Trigonal Y4S3Te3 from first principles

Y4S3Te3 was derived from Bi4S3Te3 (R3m) by replacing Bi by Y.

PBE+D3(BJ): plane-wave DFT (VASP), gave the structure

Computing times, on virtual CPUs of a shared server
Method | k-points | One run
PBE+D3(BJ) (VASP) | 6×6×6 | 5.5 min on 1 CPU
One run is the wall time to compute the 10-atom cell from scratch, at fixed geometry with those k-points, plus any analysis of its bands, orbitals and charges, which differs between methods.

Spin-orbit coupling is left out of the properties listed below, though the crystal holds Te. The formation energy's elemental references include the S8 molecule.

{"space_group": "R3m (No. 160, hexagonal axes)", "abc_angstrom": [4.085, 4.085, 57.681], "angles": [90, 90, 120], "sites": [["S", "3a", 0, 0, 0.9968], ["S", "3a", 0, 0, 0.5016], ["S", "3a", 0, 0, 0.6133], ["Te", "3a", 0, 0, 0.1087], ["Te", "3a", 0, 0, 0.8943], ["Te", "3a", 0, 0, 0.3896], ["Y", "3a", 0, 0, 0.1973], ["Y", "3a", 0, 0, 0.6925], ["Y", "3a", 0, 0, 0.3], ["Y", "3a", 0, 0, 0.8057]]}

Property | PBE+D3(BJ)
Band gap (eV) | 0.27
Formation energy (eV/atom) | −1.719
Volume per atom (Å³) | 27.79